Hf4In2CN (P-3m1)

This crystal was derived from Ti4In2CN (P-3m1; itself made from Ti2AlN by substitution) by replacing Ti by Hf.

PBEsol: plane-wave DFT (VASP), gave the structure
PET-OMat-S: machine-learned potential, relaxed for itself

Computing times, on virtual CPUs of a shared server
Method | k-points | One run
PBEsol (VASP) | 14×14×3 | 3.1 min on 2 CPUs
r2SCAN (VASP) | 14×14×3 | 5.3 min on 4 CPUs
PET-OMat-S | n/a | under 1 s on 1 CPU
One run is the wall time to compute the 8-atom cell from scratch, at fixed geometry with those k-points, plus any analysis of its bands, orbitals and charges, which differs between methods.

The density of states is a broadened average over interpolated bands, and can be 20% or more from the value at the Fermi level itself. The formation energy's elemental references include diamond-cubic C.

The crystal is trigonal (P-3m1). Its primitive cell in POSCAR format:
Hf4In2CN
1.0
3.2609 0 0
-1.6304 2.824 0
0 0 14.5758
C N Hf In
1 1 4 2
Direct
0 0 0.5
0 0 0
0.3333 0.6667 0.9178
0.6667 0.3333 0.4164
0.6667 0.3333 0.0822
0.3333 0.6667 0.5836
0.3333 0.6667 0.2482
0.6667 0.3333 0.7518

At 0 K, PET-OMat-S finds no imaginary vibration in a supercell of 32 atoms.

Formation energy (eV/atom): PBEsol gives −0.985, PET-OMat-S gives −0.897
Volume per atom (Å³): PBEsol gives 16.78, PET-OMat-S gives 17.37
Bulk modulus (GPa): PET-OMat-S gives 133
Density of states at E_F (states/eV per atom): PBEsol gives 0.35

It has no band gap in PBEsol, and the states at the Fermi level are mainly Hf d.